Crystal record: Ag2ZnIn (Cmmm)

The starting structure is a calculated one from the Alexandria database (agm004394493).

Method
We optimised the atoms and lattice with plane-wave r2SCAN in our DFT code, keeping the symmetry. For comparison we relaxed it with the hybrid HSE06 (our DFT code), PBEsol (our DFT code) and the machine-learned potential MACE-MPA-0.

Computing times, on virtual CPUs of a shared AMD EPYC server
Method | k-points | One run
r2SCAN (our DFT code) | 7×7×11 | 37 s on 1 CPU
PBEsol (our DFT code) | 7×7×11 | 27 s on 1 CPU
revTPSS (VASP) | 7×7×11 | not given
HSE06 (our DFT code) | 6×6×9 | 39 s on 2 CPUs
MACE-MPA-0 | n/a | under 1 s on 1 CPU
One run is the wall time to compute the 4-atom cell from scratch, at fixed geometry with those k-points, plus any analysis of its bands, orbitals and charges, which differs between methods.

The Fermi velocity is from interpolated bands, which at times puts it 10 to 20% too low. HSE06 tends to make a metal's bands too wide and its moments too large, so a GGA is often nearer to measurement. The density of states is a broadened average over interpolated bands, and can be 20% or more from the value at the Fermi level itself.

Properties
Property | r2SCAN | HSE06 | PBEsol | MACE-MPA-0
Formation energy (eV/atom) | 0.040 | 0.002 | 0.015 | 0.015
Volume per atom (Å³) | 17.92 | 18.38 | 17.42 | 18.71
Bulk modulus (GPa) | n/a | 72 | 91 | 63
Density of states at E_F (states/eV per atom) | 0.26 | 0.27 | 0.26 | n/a
Shear modulus (GPa) | n/a | n/a | 17 | 12
Debye temperature from elasticity (K) | n/a | n/a | 176 | 146
Highest phonon at Γ (cm⁻¹) | 170 | 163 | 177 | 153
Mean Fermi velocity (10⁵ m/s) | 11.3 | 11.6 | 10.8 | n/a

It has no band gap in r2SCAN. It has none in HSE06 either.

Stability
At 0 K, r2SCAN finds no imaginary vibration at the zone centre. In r2SCAN it is unstable against its elements.

Structure
The crystal is orthorhombic (Cmmm). Its primitive cell in JSON:
{"lattice_angstrom": [[2.9758, -3.9184, 0.0], [2.9758, 3.9184, 0.0], [0.0, 0.0, 3.0728]], "species": ["Zn", "Ag", "Ag", "In"], "fractional": [[0.5, 0.5, 0.5], [0.0, 0.5, 0.0], [0.5, 0.0, 0.0], [0.0, 0.0, 0.5]]}